Relaxed structures: Pb2CaTa3O9

Biaxial strain was applied to Pb2CaTa3O9 in the (001) plane. Positive strain is tensile. The atoms and the rest of the lattice relaxed, so that the only stress is the imposed one.

Pb2CaTa3O9 (P4/mmm), -0.5% biaxial strain in the (001) plane, relaxed in PBEsol (VASP):
{"group": "P4/mmm", "cell": {"a": 4.003, "c": 12.109}, "sites": [["Ca", "1d", 0.5, 0.5, 0.5], ["O", "1b", 0, 0, 0.5], ["O", "2f", 0, 0.5, 0], ["O", "2g", 0, 0, 0.1693], ["O", "4i", 0, 0.5, 0.3448], ["Pb", "2h", 0.5, 0.5, 0.1634], ["Ta", "1a", 0, 0, 0], ["Ta", "2g", 0, 0, 0.3368]]}

Pb2CaTa3O9 (P4/mmm), +0.5% biaxial strain in the (001) plane, relaxed in PBEsol (VASP):
{"group": "P4/mmm", "cell": {"a": 4.043, "c": 12.044}, "sites": [["Ca", "1d", 0.5, 0.5, 0.5], ["O", "1b", 0, 0, 0.5], ["O", "2f", 0, 0.5, 0], ["O", "2g", 0, 0, 0.1691], ["O", "4i", 0, 0.5, 0.3444], ["Pb", "2h", 0.5, 0.5, 0.1628], ["Ta", "1a", 0, 0, 0], ["Ta", "2g", 0, 0, 0.3366]]}

Pb2CaTa3O9 (P4/mmm), +1% biaxial strain in the (001) plane, relaxed in PBEsol (VASP):
{"group": "P4/mmm", "cell": {"a": 4.063, "c": 12.013}, "sites": [["Ca", "1d", 0.5, 0.5, 0.5], ["O", "1b", 0, 0, 0.5], ["O", "2f", 0, 0.5, 0], ["O", "2g", 0, 0, 0.169], ["O", "4i", 0, 0.5, 0.3442], ["Pb", "2h", 0.5, 0.5, 0.1625], ["Ta", "1a", 0, 0, 0], ["Ta", "2g", 0, 0, 0.3365]]}

Pb2CaTa3O9 (P4/mmm), +1% biaxial strain in the (001) plane, other dimensions held, relaxed in PBEsol (VASP):
{"group": "P4/mmm", "cell": {"a": 4.063, "c": 12.076}, "sites": [["Ca", "1d", 0.5, 0.5, 0.5], ["O", "1b", 0, 0, 0.5], ["O", "2f", 0, 0.5, 0], ["O", "2g", 0, 0, 0.1691], ["O", "4i", 0, 0.5, 0.3443], ["Pb", "2h", 0.5, 0.5, 0.1624], ["Ta", "1a", 0, 0, 0], ["Ta", "2g", 0, 0, 0.3366]]}
